Monoclinic La2CdSi2 from first principles

La2CdSi2 was derived from La2ZnSi2 (C2/m) by replacing Zn by Cd.

Method
The geometry is from r2SCAN (VASP, 450 eV cutoff) under symmetry constraints. Single-point runs followed with BEEF-vdW (VASP). Values from PBEsol (VASP) and the machine-learned potential PET-OMAD-S follow a separate relaxation.

Computing times, on virtual CPUs of a shared Intel Xeon server
Method | k-points | One run
r2SCAN (VASP) | 8×8×3 | 4.9 min on 16 CPUs
PBEsol (VASP) | 8×8×3 | 3 min on 4 CPUs
BEEF-vdW (VASP) | 8×8×3 | 6.4 min on 2 CPUs
PET-OMAD-S | n/a | under 1 s on 1 CPU
One run is the wall time to compute the 10-atom cell from scratch, at fixed geometry with those k-points, plus any analysis of its bands, orbitals and charges, which differs between methods.

BEEF-vdW is a GGA with nonlocal correlation for dispersion forces, fitted with surface chemistry in mind. The density of states is a broadened average over interpolated bands, and can be 20% or more from the value at the Fermi level itself.

Properties
Formation energy (eV/atom): r2SCAN gives −0.638, PBEsol gives −0.595, PET-OMAD-S gives −0.598
Volume per atom (Å³): r2SCAN gives 25.31, PBEsol gives 24.00, PET-OMAD-S gives 23.92
Bulk modulus (GPa): PET-OMAD-S gives 62
Density of states within 0.4 eV of E_F (states/eV per atom): r2SCAN gives 0.39, PBEsol gives 0.50, BEEF-vdW gives 0.50

It has no band gap in r2SCAN.

Stability
At 0 K, PET-OMAD-S finds no imaginary vibration in a supercell of 40 atoms.

Structure
The crystal is monoclinic, C2/m (No. 12), with a = 11.538 Å, b = 4.537 Å, c = 11.258 Å, β = 120.8°. Its sites are Si 4i (0.1188, 0, 0.0703), 4i (0.0082, 0, 0.6126); Cd 4i (0.7262, 0, 0.2057); La 4i (0.3126, 0, 0.4331), 4i (0.4263, 0, 0.1488).